Trigonal BaMn2V2O8 from first principles

The starting structure is that of BaNi2V2O8 (R-3), with Ni replaced by Mn.

Method
VASP relaxed the atoms and the lattice in PBE+U, with PBE PAW potentials (O, V_pv, Mn_pv, Ba_sv_GW), a 520 eV cutoff, Gaussian smearing of 0.05 eV, U = 3.25 eV on V d, U = 3.9 eV on Mn d and 5×5×5 k-points along the computed cell's own vectors. r2SCAN was run once at that geometry, with no U, from the same starting spins. The spins are collinear and spin–orbit coupling is left out, so no moment has an orbital part. An atom's moment is the part within a sphere round it, so the atoms' moments needn't add up to the cell's. In a test, such moments on V to Ni lay typically 0.2 to 0.4 μB from measured ordered moments. In a test, a search of spin orders like the one below ended with antiparallel spins for three in four known antiferromagnets, and with parallel ones for seven in eight ferromagnets.

Computing times, on virtual CPUs of a shared Intel Xeon server
Method | k-points | Work | Runs | Total CPU time
PBE+U (VASP) | 5×5×5 | 1 cell of 13 atoms, relaxed | 9 | 4.3 h
r2SCAN (VASP) | 5×5×5 | 1 cell of 13 atoms, fixed geometry | 1 | 21 min
A total includes any relaxation, mostly from another method's geometry, and further runs for band edges, spin states, other properties or references, whose cells and meshes can differ.

The PBE+U formation energy is against the pure elements, each relaxed by the same method but with no U on V or Mn. It includes the fitted corrections of Wang et al. (2021) that the Materials Project uses: −0.687 eV for each O, −1.700 eV for each V and −1.668 eV for each Mn. In a test on known compounds, such values lay typically 0.05 eV per atom from measured enthalpies, and over 0.18 in one case of ten. It doesn't show whether the crystal is stable against other compounds.

Structure
The crystal is trigonal (R-3). Its 13-atom cell in extended XYZ format, in Å:
13
Lattice="5.2583 0 0 -2.6292 -4.5539 0 0 3.0359 -7.5865" pbc="T T T"
O 2.629 1.518 -7.267
O 0 -3.036 -0.32
O -0.928 -1.622 -5.047
O 4.318 1.614 -5.047
O 1.868 0.007 -5.047
O 3.557 0.104 -2.54
O -1.689 -3.132 -2.54
O 0.761 -1.525 -2.54
V 2.629 1.518 -5.576
V 0 -3.036 -2.011
Mn 0 0 -3.947
Mn 2.629 -1.518 -3.639
Ba 0 0 0

Spin moments in μB, in the same order of atoms:
PBE+U: 0.00 0.00 0.00 0.00 0.00 0.00 0.00 0.00 0.00 0.00 4.57 −4.57 0.00
r2SCAN: 0.00 0.00 0.00 0.00 0.00 0.00 0.00 0.00 0.01 −0.01 4.44 −4.44 0.00

Results
Net spin moment of the 13-atom cell: PBE+U gives 0.00 μB, r2SCAN gives 0.00 μB
Formation energy: PBE+U gives −2.548 eV/atom
Volume: PBE+U gives 13.97 Å³ per atom

In PBE+U the state given has antiparallel spins that cancel, and a gap at the computed k-points. Its spins started with sizes of 5 μB on Mn. The crystal was first relaxed from a start with parallel spins, and two other patterns of signs were then tried at that geometry. The lower lay 46 meV per atom of Mn below the first state, so it was relaxed in its turn and is the one given. The first had parallel spins, with a net moment of 10.00 μB for this cell. An order that wasn't tried may lie lower. The relaxation kept the symmetry of the atoms and their starting spins. Any distortions of under 0.02 Å were then averaged out.